Computed properties of Ir2GaBi (P-6m2)

Ir2GaBi was built from Ir2GaSb (P-6m2; itself made from SnCu by substitution) by replacing Sb by Bi.

Structure relaxed by PBE in the program GPAW. Relaxed separately: the machine-learned potential PET-OMAD-S and PBEsol (VASP).

Computing times, on virtual CPUs of a shared server
Method | k-points | One run
PBE (GPAW) | 11×11×7 | 58 s on 2 CPUs
PBEsol (VASP) | 11×11×7 | not given
r2SCAN (VASP) | 11×11×7 | not given
PET-OMAD-S | n/a | under 1 s on 1 CPU
One run is the wall time to compute the 4-atom cell from scratch, at fixed geometry with those k-points, plus any analysis of its bands, orbitals and charges, which differs between methods.

The density of states is a broadened average over interpolated bands, and can be 20% or more from the value at the Fermi level itself. The Fermi velocity is from interpolated bands, which at times puts it 10 to 20% too low.

data_Ir2GaBi
_symmetry_space_group_name_H-M 'P-6m2'
_symmetry_Int_Tables_number 187
_cell_length_a 3.99
_cell_length_b 3.99
_cell_length_c 5.622
_cell_angle_alpha 90
_cell_angle_beta 90
_cell_angle_gamma 120
loop_
_atom_site_label
_atom_site_fract_x
_atom_site_fract_y
_atom_site_fract_z
Ga1 0.3333 0.6667 0.5
Bi1 0 0 0
Ir1 0.6667 0.3333 0.2698

At 0 K, PET-OMAD-S finds no imaginary vibration in a supercell of 32 atoms.

Property | Method and value
Formation energy (eV/atom) | PBE gives 0.004, PET-OMAD-S gives 0.045, PBEsol gives 0.023
Volume per atom (Å³) | PBE gives 19.38, PET-OMAD-S gives 18.72, PBEsol gives 18.71
Bulk modulus (GPa) | PET-OMAD-S gives 148
Density of states at E_F (states/eV per atom) | PBE gives 0.45, PBEsol gives 0.43
Mean Fermi velocity (10⁵ m/s) | PBE gives 6.1, PBEsol gives 6.4

It has no band gap in PBE, and the states at the Fermi level are mainly Ir d.